Relaxed structures: TaW4Mo5

In TaW4Mo5, every Ta atom was replaced by Al or Nb. Each began in the structure of TaW4Mo5, and the atoms and the lattice relaxed within its symmetry.

TaW4Mo5 (P4/mmm), relaxed in PBEsol (GPAW):
{"group": "P4/mmm", "cell": {"a": 3.15, "c": 15.768}, "sites": [["Mo", "1d", 0.5, 0.5, 0.5], ["Mo", "2h", 0.5, 0.5, 0.1033], ["Mo", "2h", 0.5, 0.5, 0.3016], ["Ta", "1a", 0, 0, 0], ["W", "2g", 0, 0, 0.2014], ["W", "2g", 0, 0, 0.4006]]}

TaW4Mo5 (P4/mmm), relaxed in MS-PBEl (VASP):
{"group": "P4/mmm", "cell": {"a": 3.161, "c": 15.829}, "sites": [["Mo", "1d", 0.5, 0.5, 0.5], ["Mo", "2h", 0.5, 0.5, 0.1032], ["Mo", "2h", 0.5, 0.5, 0.3016], ["Ta", "1a", 0, 0, 0], ["W", "2g", 0, 0, 0.2013], ["W", "2g", 0, 0, 0.4005]]}

TaW4Mo5 (P4/mmm), relaxed in BLYP (SIESTA):
{"group": "P4/mmm", "cell": {"a": 3.221, "c": 16.128}, "sites": [["Mo", "1d", 0.5, 0.5, 0.5], ["Mo", "2h", 0.5, 0.5, 0.1032], ["Mo", "2h", 0.5, 0.5, 0.3016], ["Ta", "1a", 0, 0, 0], ["W", "2g", 0, 0, 0.2012], ["W", "2g", 0, 0, 0.4005]]}

AlW4Mo5 (P4/mmm), relaxed in MS-PBEl (VASP):
{"group": "P4/mmm", "cell": {"a": 3.158, "c": 15.639}, "sites": [["Al", "1a", 0, 0, 0], ["Mo", "1d", 0.5, 0.5, 0.5], ["Mo", "2h", 0.5, 0.5, 0.1032], ["Mo", "2h", 0.5, 0.5, 0.2999], ["W", "2g", 0, 0, 0.1964], ["W", "2g", 0, 0, 0.3986]]}

NbW4Mo5 (P4/mmm), relaxed in MS-PBEl (VASP):
{"group": "P4/mmm", "cell": {"a": 3.162, "c": 15.836}, "sites": [["Mo", "1d", 0.5, 0.5, 0.5], ["Mo", "2h", 0.5, 0.5, 0.1034], ["Mo", "2h", 0.5, 0.5, 0.3017], ["Nb", "1a", 0, 0, 0], ["W", "2g", 0, 0, 0.2016], ["W", "2g", 0, 0, 0.4006]]}
